Crystal record: YGaO3 (R32)

YGaO3 was modelled from YInO3 (R32; itself made from In2O3 by substitution) by replacing In by Ga.

How was it computed?
The geometry is from PBEsol (our DFT code, 420 eV cutoff) under symmetry constraints. Single-point runs followed with the hybrid HSE06 (our DFT code) and AM05 (VASP). Values from the machine-learned potential MACE-MPA-0 follow a separate relaxation.

Computing times, on virtual CPUs of a shared Intel Xeon (Granite Rapids) server
Method | k-points | One run
PBEsol (our DFT code) | 7×7×7 | 77 s on 1 CPU
AM05 (VASP) | 7×7×7 | not given
HSE06 (our DFT code) | 4×4×4 | 89 s on 2 CPUs
MACE-MPA-0 | n/a | under 1 s on 1 CPU
One run is the wall time to compute the 10-atom cell from scratch, at fixed geometry with those k-points, plus any analysis of its bands, orbitals and charges, which differs between methods.

What does the calculation predict?
Property | Method and value
Band gap (eV) | PBEsol gives 3.16, HSE06 gives 4.95, AM05 gives 3.25
Formation energy (eV/atom) | PBEsol gives −2.649, MACE-MPA-0 gives −2.718
Volume per atom (Å³) | PBEsol gives 11.98, MACE-MPA-0 gives 12.47
Bulk modulus (GPa) | PBEsol gives 173, MACE-MPA-0 gives 158
Harmonic-mean electron mass (m_e) | AM05 gives 0.372
Shear modulus (GPa) | PBEsol gives 64, MACE-MPA-0 gives 59
Highest TO phonon at Γ (cm⁻¹) | PBEsol gives 630, MACE-MPA-0 gives 601

In PBEsol the gap is indirect; the valence edge is mainly O p.

What is known of its stability?
At 0 K, PBEsol finds no imaginary vibration at the zone centre.

Where are the atoms?
Trigonal, R32 (No. 155, hexagonal axes), with a = 5.395 Å, c = 14.253 Å
O 9e (0, 0.7281, 1/2), 9d (0, 0.3306, 0)
Y 6c (0, 0, 0.1092)
Ga 6c (0, 0, 0.3961)

Y has 6 O at 2.15 to 2.37 Å; Ga has 6 O at 2.02 to 2.08 Å.